Relaxed structures: RuCoAl2

In RuCoAl2, a fraction x of the Co atoms was replaced by Rh. Every composition used one cell of 12 atoms with 3 of these sites, and the atoms and the lattice relaxed.

RuCoAl2 (Cmmm), relaxed in r2SCAN (our DFT code):
{"group": "Cmmm", "cell": {"a": 4.124, "b": 4.125, "c": 5.806}, "sites": [["Al", "4k", 0, 0, 0.2427], ["Co", "2b", 0, 0.5, 0], ["Ru", "2c", 0, 0.5, 0.5]]}

RuCoAl2 (started in Cmmm), relaxed in PBEsol (our DFT code) (doubtful: it relaxed to a cell whose proportions differ from the given one's by over 8%):
{"group": "P4/mmm", "cell": {"a": 2.912, "c": 5.797}, "sites": [["Al", "2g", 0, 0, 0.2418], ["Co", "1c", 0.5, 0.5, 0], ["Ru", "1d", 0.5, 0.5, 0.5]]}

RuCoAl2 (Cmmm), relaxed in AM05 (VASP):
{"group": "Cmmm", "cell": {"a": 4.116, "b": 4.117, "c": 5.795}, "sites": [["Al", "4k", 0, 0, 0.2416], ["Co", "2b", 0, 0.5, 0], ["Ru", "2c", 0, 0.5, 0.5]]}

RuCoAl2 (started in Cmmm), relaxed in SG4 (VASP):
{"group": "P4/mmm", "cell": {"a": 2.913, "c": 5.796}, "sites": [["Al", "2g", 0, 0, 0.2419], ["Co", "1c", 0.5, 0.5, 0], ["Ru", "1d", 0.5, 0.5, 0.5]]}

RuCoAl2 (Cmmm), relaxed in HSE06 (our DFT code):
{"group": "Cmmm", "cell": {"a": 4.123, "b": 4.124, "c": 5.755}, "sites": [["Al", "4k", 0, 0, 0.2458], ["Co", "2b", 0, 0.5, 0], ["Ru", "2c", 0, 0.5, 0.5]]}

RuCoAl2 (started in Cmmm), relaxed in BLYP (SIESTA):
{"group": "P4/mmm", "cell": {"a": 2.985, "c": 5.937}, "sites": [["Al", "2g", 0, 0, 0.2416], ["Co", "1c", 0.5, 0.5, 0], ["Ru", "1d", 0.5, 0.5, 0.5]]}

Ru3Co2RhAl6 (Cmmm), relaxed in r2SCAN (our DFT code):
{"group": "Cmmm", "cell": {"a": 4.157, "b": 12.475, "c": 5.861}, "sites": [["Al", "4k", 0, 0, 0.2503], ["Al", "8n", 0, 0.3309, 0.2465], ["Co", "4i", 0, 0.1674, 0], ["Rh", "2b", 0, 0.5, 0], ["Ru", "2c", 0, 0.5, 0.5], ["Ru", "4j", 0, 0.1664, 0.5]]}

Ru3Co2RhAl6 (Cmmm), relaxed in PBEsol (our DFT code) (doubtful: it relaxed to a cell whose proportions differ from the given one's by over 8%):
{"group": "Cmmm", "cell": {"a": 4.15, "b": 12.449, "c": 5.853}, "sites": [["Al", "4k", 0, 0, 0.2494], ["Al", "8n", 0, 0.3307, 0.2455], ["Co", "4i", 0, 0.167, 0], ["Rh", "2b", 0, 0.5, 0], ["Ru", "2c", 0, 0.5, 0.5], ["Ru", "4j", 0, 0.1664, 0.5]]}

Ru3Co2RhAl6 (Cmmm), relaxed in AM05 (VASP):
{"group": "Cmmm", "cell": {"a": 4.148, "b": 12.444, "c": 5.85}, "sites": [["Al", "4k", 0, 0, 0.2493], ["Al", "8n", 0, 0.3307, 0.2454], ["Co", "4i", 0, 0.1669, 0], ["Rh", "2b", 0, 0.5, 0], ["Ru", "2c", 0, 0.5, 0.5], ["Ru", "4j", 0, 0.1664, 0.5]]}

Ru3Co2RhAl6 (Cmmm), relaxed in SG4 (VASP):
{"group": "Cmmm", "cell": {"a": 4.151, "b": 12.451, "c": 5.853}, "sites": [["Al", "4k", 0, 0, 0.2495], ["Al", "8n", 0, 0.3308, 0.2456], ["Co", "4i", 0, 0.1669, 0], ["Rh", "2b", 0, 0.5, 0], ["Ru", "2c", 0, 0.5, 0.5], ["Ru", "4j", 0, 0.1664, 0.5]]}

Ru3Co2RhAl6 (Cmmm), relaxed in HSE06 (our DFT code):
{"group": "Cmmm", "cell": {"a": 4.156, "b": 12.464, "c": 5.817}, "sites": [["Al", "4k", 0, 0, 0.2532], ["Al", "8n", 0, 0.3313, 0.2499], ["Co", "4i", 0, 0.1679, 0], ["Rh", "2b", 0, 0.5, 0], ["Ru", "2c", 0, 0.5, 0.5], ["Ru", "4j", 0, 0.1667, 0.5]]}

Ru3Co2RhAl6 (Cmmm), relaxed in BLYP (SIESTA):
{"group": "Cmmm", "cell": {"a": 4.258, "b": 12.773, "c": 5.988}, "sites": [["Al", "4k", 0, 0, 0.2502], ["Al", "8n", 0, 0.3305, 0.246], ["Co", "4i", 0, 0.1675, 0], ["Rh", "2b", 0, 0.5, 0], ["Ru", "2c", 0, 0.5, 0.5], ["Ru", "4j", 0, 0.1663, 0.5]]}

Ru3CoRh2Al6 (Cmmm), relaxed in AM05 (VASP):
{"group": "Cmmm", "cell": {"a": 4.176, "b": 12.527, "c": 5.9}, "sites": [["Al", "4k", 0, 0, 0.2499], ["Al", "8n", 0, 0.3356, 0.2522], ["Co", "2b", 0, 0.5, 0], ["Rh", "4i", 0, 0.1659, 0], ["Ru", "2c", 0, 0.5, 0.5], ["Ru", "4j", 0, 0.167, 0.5]]}

Ru3CoRh2Al6 (Cmmm), relaxed in HSE06 (our DFT code):
{"group": "Cmmm", "cell": {"a": 4.182, "b": 12.549, "c": 5.873}, "sites": [["Al", "4k", 0, 0, 0.2543], ["Al", "8n", 0, 0.3349, 0.2562], ["Co", "2b", 0, 0.5, 0], ["Rh", "4i", 0, 0.1648, 0], ["Ru", "2c", 0, 0.5, 0.5], ["Ru", "4j", 0, 0.1666, 0.5]]}

Ru3CoRh2Al6 (Cmmm), relaxed in BLYP (SIESTA):
{"group": "Cmmm", "cell": {"a": 4.288, "b": 12.867, "c": 6.046}, "sites": [["Al", "4k", 0, 0, 0.2512], ["Al", "8n", 0, 0.3356, 0.2534], ["Co", "2b", 0, 0.5, 0], ["Rh", "4i", 0, 0.1652, 0], ["Ru", "2c", 0, 0.5, 0.5], ["Ru", "4j", 0, 0.167, 0.5]]}

RuRhAl2 (P4/mmm), relaxed in r2SCAN (our DFT code):
{"group": "P4/mmm", "cell": {"a": 2.98, "c": 5.953}, "sites": [["Al", "2g", 0, 0, 0.2565], ["Rh", "1c", 0.5, 0.5, 0], ["Ru", "1d", 0.5, 0.5, 0.5]]}

RuRhAl2 (started in P4/mmm), relaxed in AM05 (VASP):
{"group": "Cmmm", "cell": {"a": 4.201, "b": 4.202, "c": 5.944}, "sites": [["Al", "4k", 0, 0, 0.2554], ["Rh", "2b", 0, 0.5, 0], ["Ru", "2c", 0, 0.5, 0.5]]}

RuRhAl2 (started in P4/mmm), relaxed in SG4 (VASP):
{"group": "Cmmm", "cell": {"a": 4.203, "b": 4.204, "c": 5.946}, "sites": [["Al", "4k", 0, 0, 0.2556], ["Rh", "2b", 0, 0.5, 0], ["Ru", "2c", 0, 0.5, 0.5]]}

RuRhAl2 (started in P4/mmm), relaxed in HSE06 (our DFT code):
{"group": "Cmmm", "cell": {"a": 4.205, "b": 4.207, "c": 5.918}, "sites": [["Al", "4k", 0, 0, 0.2588], ["Rh", "2b", 0, 0.5, 0], ["Ru", "2c", 0, 0.5, 0.5]]}

RuRhAl2 (P4/mmm), relaxed in BLYP (SIESTA):
{"group": "P4/mmm", "cell": {"a": 3.052, "c": 6.094}, "sites": [["Al", "2g", 0, 0, 0.2568], ["Rh", "1c", 0.5, 0.5, 0], ["Ru", "1d", 0.5, 0.5, 0.5]]}
